Relaxed structures: CdInAlO4

One point defect at a time was put into CdInAlO4: Al vacancy; Al interstitial. The perfect cell has 28 atoms. Its lattice was held, and the atoms relaxed.

CdInAlO4 (Imma), relaxed in PBEsol (VASP):
{"group": "Imma", "cell": {"a": 6.016, "b": 6.359, "c": 8.881}, "sites": [["Al", "4d", 0.25, 0.25, 0.75], ["Cd", "4e", 0, 0.25, 0.1314], ["In", "4b", 0, 0, 0.5], ["O", "8h", 0, 0.0477, 0.7447], ["O", "8i", 0.2359, 0.25, 0.5336]]}

A neutral Al vacancy in CdInAlO4 (Imma), 28-atom cell, spin-polarized, relaxed in PBEsol (VASP):
{"group": "P2/m", "cell": {"a": 6.016, "b": 6.359, "c": 8.881, "beta": 90.0}, "sites": [["Al", "1d", 0.5, 0, 0], ["Al", "1f", 0, 0.5, 0.5], ["Al", "1h", 0.5, 0.5, 0.5], ["Cd", "2m", 0.2491, 0, 0.6092], ["Cd", "2n", 0.251, 0.5, 0.8707], ["In", "4o", 0.2523, 0.2482, 0.2501], ["O", "2m", 0.0301, 0, 0.2472], ["O", "2m", 0.4938, 0, 0.2207], ["O", "2n", 0.0175, 0.5, 0.2833], ["O", "2n", 0.4835, 0.5, 0.289], ["O", "4o", 0.2506, 0.3019, 0.4964], ["O", "4o", 0.3056, 0.2303, 0.0103]]}

A neutral Al interstitial in CdInAlO4 (Imma), 28-atom cell, relaxed in PBEsol (VASP):
29
Lattice="0 6.0159 0 6.3585 0 0 0 0 -8.8812" pbc="T T T"
O 0.234 0.3 -7.189
Al 1.556 1.626 -7.123
O 0.145 2.907 -7.057
Cd 4.47 1.655 -7.005
In 1.43 4.598 -6.7
In 4.623 4.635 -6.682
O 2.717 0.3 -6.411
O 2.716 2.917 -6.419
Cd 6.166 0.781 -4.913
O 4.183 1.618 -4.481
O 1.685 4.594 -4.537
O 4.107 4.562 -4.483
Al 2.948 0.072 -4.408
Al 2.923 3.104 -4.404
O 1.708 1.59 -4.322
Cd 6.079 4.496 -3.443
O 3.124 0.139 -2.515
O 3.11 3.003 -2.508
In 4.691 1.572 -2.259
In 1.587 1.566 -2.158
O 6.349 0.158 -2.001
O 6.327 2.959 -2.009
Cd 3.176 4.568 -1.009
Al 6.315 -0.001 -0.166
O 5.154 1.56 -0.155
Al 0.012 3.115 -0.141
O 5.141 4.558 -0.093
O 1.45 1.717 -0.048
O 1.254 4.598 -0.011
